Tetragonal IrCuHgGa from first principles

This crystal was built from IrCuZnGa (I-4m2) by replacing Zn by Hg.

Method
We optimised the atoms and lattice with plane-wave r2SCAN in VASP, keeping the symmetry. We then ran the hybrid HSE06 (VASP) on the result. For comparison we relaxed it with the machine-learned potential PET-MAD-S 1.6.

Computing times, on virtual CPUs of a shared Intel Xeon server
Method | k-points | One run
r2SCAN (VASP) | 14×14×14 | not given
r2SCAN (GPAW) | 14×14×14 | 8 min on 8 CPUs
v2-sregTM (VASP) | 14×14×14 | not given
HSE06 (VASP) | 12×12×12 | not given
PET-MAD-S 1.6 | n/a | 1.3 s on 1 CPU
One run is the wall time to compute the 4-atom cell from scratch, at fixed geometry with those k-points, plus any analysis of its bands, orbitals and charges, which differs between methods. HSE06 (VASP) takes its exact exchange from every second k-point along each axis.

A machine-learned potential finds that this structure, once disturbed, distorts and gains at least 49 meV per atom. The Fermi velocity is from interpolated bands, which at times puts it 10 to 20% too low. HSE06 tends to make a metal's bands too wide and its moments too large, so a GGA is often nearer to measurement. The density of states is a broadened average over interpolated bands, and can be 20% or more from the value at the Fermi level itself.

Structure
The crystal is tetragonal (I-4m2). Its primitive cell in extended XYZ format, in Å:
4
Lattice="-1.9741 -1.9741 3.9063 1.9741 1.9741 3.9063 -1.9741 1.9741 -3.9063" pbc="T T T"
Cu 0 0 3.906
Hg 0 1.974 1.953
Ga -1.974 0 1.953
Ir 0 0 0

Stability
At 0 K, PET-MAD-S 1.6 finds a vibration that is very soft or unstable. In r2SCAN it is unstable against its elements.

Properties
Formation energy (eV/atom): r2SCAN gives 0.126, PET-MAD-S 1.6 gives 0.066
Volume per atom (Å³): r2SCAN gives 15.22, PET-MAD-S 1.6 gives 15.19
Bulk modulus (GPa): PET-MAD-S 1.6 gives 157
Density of states at E_F (states/eV per atom): r2SCAN gives 0.36, HSE06 gives 0.28
Mean Fermi velocity (10⁵ m/s): r2SCAN gives 6.7, HSE06 gives 8.4

It has no band gap in r2SCAN. It has none in HSE06 either.